Relaxed structures: Ba2PCl

In Ba2PCl, every P atom was replaced by N, As or Sb. Each began in the structure of Ba2PCl, and the atoms and the lattice relaxed within its symmetry.

Ba2PCl (R-3m), relaxed in rSCAN (VASP):
{"group": "R-3m", "cell": {"a": 4.656, "c": 22.621}, "sites": [["Ba", "6c", 0, 0, 0.2413], ["Cl", "3a", 0, 0, 0], ["P", "3b", 0, 0, 0.5]]}

Ba2NCl (R-3m), relaxed in LDA (Quantum ESPRESSO):
{"group": "R-3m", "cell": {"a": 4.012, "c": 22.407}, "sites": [["Ba", "6c", 0, 0, 0.232], ["Cl", "3a", 0, 0, 0], ["N", "3b", 0, 0, 0.5]]}

Ba2NCl (R-3m), relaxed in rSCAN (VASP):
{"group": "R-3m", "cell": {"a": 4.097, "c": 22.828}, "sites": [["Ba", "6c", 0, 0, 0.2311], ["Cl", "3a", 0, 0, 0], ["N", "3b", 0, 0, 0.5]]}

Ba2AsCl (R-3m), relaxed in LDA (Quantum ESPRESSO):
{"group": "R-3m", "cell": {"a": 4.637, "c": 21.714}, "sites": [["As", "3b", 0, 0, 0.5], ["Ba", "6c", 0, 0, 0.2454], ["Cl", "3a", 0, 0, 0]]}

Ba2AsCl (R-3m), relaxed in rSCAN (VASP):
{"group": "R-3m", "cell": {"a": 4.744, "c": 22.575}, "sites": [["As", "3b", 0, 0, 0.5], ["Ba", "6c", 0, 0, 0.2431], ["Cl", "3a", 0, 0, 0]]}

Ba2SbCl (R-3m), relaxed in LDA (Quantum ESPRESSO):
{"group": "R-3m", "cell": {"a": 4.874, "c": 21.104}, "sites": [["Ba", "6c", 0, 0, 0.2519], ["Cl", "3a", 0, 0, 0], ["Sb", "3b", 0, 0, 0.5]]}

Ba2SbCl (R-3m), relaxed in rSCAN (VASP):
{"group": "R-3m", "cell": {"a": 4.987, "c": 22.363}, "sites": [["Ba", "6c", 0, 0, 0.2486], ["Cl", "3a", 0, 0, 0], ["Sb", "3b", 0, 0, 0.5]]}

Ba2AsCl (R-3m), held on the lattice of Ba2PCl, relaxed in LDA (Quantum ESPRESSO):
{"group": "R-3m", "cell": {"a": 4.553, "c": 21.862}, "sites": [["As", "3b", 0, 0, 0.5], ["Ba", "6c", 0, 0, 0.2457], ["Cl", "3a", 0, 0, 0]]}

Ba2AsCl (R-3m), held on the lattice of Ba2PCl, relaxed in rSCAN (VASP):
{"group": "R-3m", "cell": {"a": 4.657, "c": 22.616}, "sites": [["As", "3b", 0, 0, 0.5], ["Ba", "6c", 0, 0, 0.2437], ["Cl", "3a", 0, 0, 0]]}
